Fe6Al3InSi6 (P1)

Fe6Al3InSi6 was derived from Fe3Al2Si3 (P-1) by replacing 25% of the Al by In in an ordered pattern.

We optimised the atoms and lattice with plane-wave HSE06 in VASP. For comparison we relaxed it with r2SCAN (VASP) and the machine-learned potential SevenNet-0.

Computing times, on virtual CPUs of a shared AMD EPYC server
Method | k-points | One run
HSE06 (VASP) | 3×2×2 | 7 min on 12 CPUs
r2SCAN (VASP) | 7×5×4 | 4 min on 6 CPUs
MS2 (VASP) | 7×5×4 | 10 min on 2 CPUs
LMBJ (VASP) | 7×5×4 | 28 min on 2 CPUs
PBE0 (VASP) | 4×3×2 | 12 min on 16 CPUs
SevenNet-0 | n/a | under 1 s on 1 CPU
One run is the wall time to compute the 16-atom cell from scratch, at fixed geometry with those k-points, plus any analysis of its bands, orbitals and charges, which differs between methods. Semilocal runs correct the energies, forces and stresses of HSE06 (VASP) for a coarse k-mesh, and a single run's time leaves them out.

The properties listed below are for a state with no moment on Fe. The HSE06 k-mesh is coarse, which can put its gap about 0.1 eV off.

Property | HSE06 | r2SCAN | SevenNet-0
Band gap (eV) | 0.96 | 0.33 | n/a
Formation energy (eV/atom) | 0.033 | −0.207 | −0.444
Volume per atom (Å³) | 12.17 | 12.38 | 12.65
Bulk modulus (GPa) | n/a | n/a | 151

PBE0 typically makes a semiconductor's gap 0.5 eV too wide. The hybrid PBE0 in the program VASP disagrees on the band gap, giving 1.60 eV.

At 0 K, SevenNet-0 finds no imaginary vibration in a supercell of 64 atoms. In HSE06 it is unstable against its elements.

The crystal is triclinic, P1 (No. 1), with a = 4.546 Å, b = 6.325 Å, c = 7.500 Å, α = 102.2°, β = 107.0°, γ = 100.4°. Its sites are In (0.047, 0.645, 0.275); Al (0.951, 0.357, 0.729), (0.410, 0.675, 0.039), (0.583, 0.324, 0.941); Si (0.180, 0.978, 0.889), (0.820, 0.026, 0.110), (0.288, 0.058, 0.541), (0.726, 0.955, 0.470), (0.460, 0.590, 0.653), (0.533, 0.402, 0.352); Fe (0.035, 0.284, 0.417), (0.957, 0.708, 0.596), (0.139, 0.313, 0.052), (0.863, 0.682, 0.936), (0.372, 0.028, 0.233), (0.634, 0.974, 0.767).